Trigonal Ba2TiNbS6 from first principles

The starting structure is that of BaTiS3 (P6_3/mmc), with 1/2 of the Ti replaced by Nb in one ordered arrangement.

Method
We optimised the atoms and lattice with plane-wave PBEsol in VASP, keeping the symmetry. For comparison we relaxed it with the machine-learned potential SevenNet-0.

Computing times, on virtual CPUs of a shared server
Method | k-points | One run
PBEsol (VASP) | 6×6×6 | 3.1 min on 2 CPUs
SevenNet-0 | n/a | under 1 s on 1 CPU
One run is the wall time to compute the 10-atom cell from scratch, at fixed geometry with those k-points, plus any analysis of its bands, orbitals and charges, which differs between methods.

The density of states is a broadened average over interpolated bands, and can be 20% or more from the value at the Fermi level itself. The formation energy's elemental references include the S8 molecule.

Properties
Formation energy (eV/atom): PBEsol gives −1.652, SevenNet-0 gives −1.584
Volume per atom (Å³): PBEsol gives 22.38, SevenNet-0 gives 23.72
Density of states at E_F (states/eV per atom): PBEsol gives 0.11

It has no band gap in PBEsol, and the states at the Fermi level are mainly S p, Ti d and Nb d.

Stability
At 0 K, SevenNet-0 finds it unstable, with imaginary vibration at the zone centre (down to 48i cm⁻¹).

Structure
data_Ba2TiNbS6
_symmetry_space_group_name_H-M 'P-3m1'
_symmetry_Int_Tables_number 164
_cell_length_a 6.742
_cell_length_b 6.742
_cell_length_c 5.686
_cell_angle_alpha 90
_cell_angle_beta 90
_cell_angle_gamma 120
loop_
_atom_site_label
_atom_site_fract_x
_atom_site_fract_y
_atom_site_fract_z
S1 0.17 0.34 0.2468
Ti1 0 0 0
Nb1 0 0 0.5
Ba1 0.6667 0.3333 0.2505